Orthorhombic SnZn4Se5 from first principles

The starting structure is that of PbCd4Te5 (Imm2), with Pb replaced by Sn and Cd replaced by Zn and Te replaced by Se.

Method
Structure relaxed by r2SCAN in our DFT code. Also run on that structure: the hybrid HSE06 (our DFT code). Relaxed separately: PBEsol (our DFT code).

Computing times, on virtual CPUs of a shared Intel Xeon server
Method | k-points | One run
r2SCAN (our DFT code) | 6×6×6 | 3.7 min on 2 CPUs
PBEsol (our DFT code) | 6×6×6 | 2.3 min on 2 CPUs
GLLB-SC (GPAW) | 6×6×6 | not given
HSE06 (our DFT code) | 4×4×4 | 6.5 min on 4 CPUs
DD-RSH-CAM (our DFT code) | 4×4×4 | 3.6 min on 4 CPUs
One run is the wall time to compute the 10-atom cell from scratch, at fixed geometry with those k-points, plus any analysis of its bands, orbitals and charges, which differs between methods. One run of DD-RSH-CAM (our DFT code) leaves out the run for its permittivity.

Structure
The crystal is orthorhombic (Imm2). Its primitive cell in POSCAR format:
SnZn4Se5
1.0
0 -4.0325 0
0 0 5.7364
-10.8586 2.0163 2.8682
Zn Se Sn
4 5 1
Direct
0.3892 0.6125 0.7784
0.7907 0.1981 0.5815
0.2093 0.7796 0.4185
0.6108 0.3909 0.2216
0.8811 0.8555 0.7622
0.3002 0.434 0.6003
0.6998 0.0343 0.3997
0.1189 0.6177 0.2378
0.5 0.3347 0
0 0.9926 0

Zn has 4 Se at 2.43 to 2.59 Å; Sn has 4 Se at 2.81 to 2.97 Å.

Properties
Property | Method and value
Band gap (eV) | r2SCAN gives 1.09, HSE06 gives 1.41, PBEsol gives 0.75
Formation energy (eV/atom) | r2SCAN gives −0.665, PBEsol gives −0.523
Volume per atom (Å³) | r2SCAN gives 25.12, PBEsol gives 24.60
Harmonic-mean electron mass (m_e) | r2SCAN gives 0.718, PBEsol gives 0.691
Harmonic-mean hole mass (m_e) | r2SCAN gives 1.31, PBEsol gives 1.13
Mean electronic permittivity | r2SCAN gives 7.40

In r2SCAN the gap is indirect; the valence edge is mainly Se p and Sn s; the conduction edge is mainly Sn p and Se p.

Stability
At 0 K, r2SCAN finds a vibration that is very soft or unstable.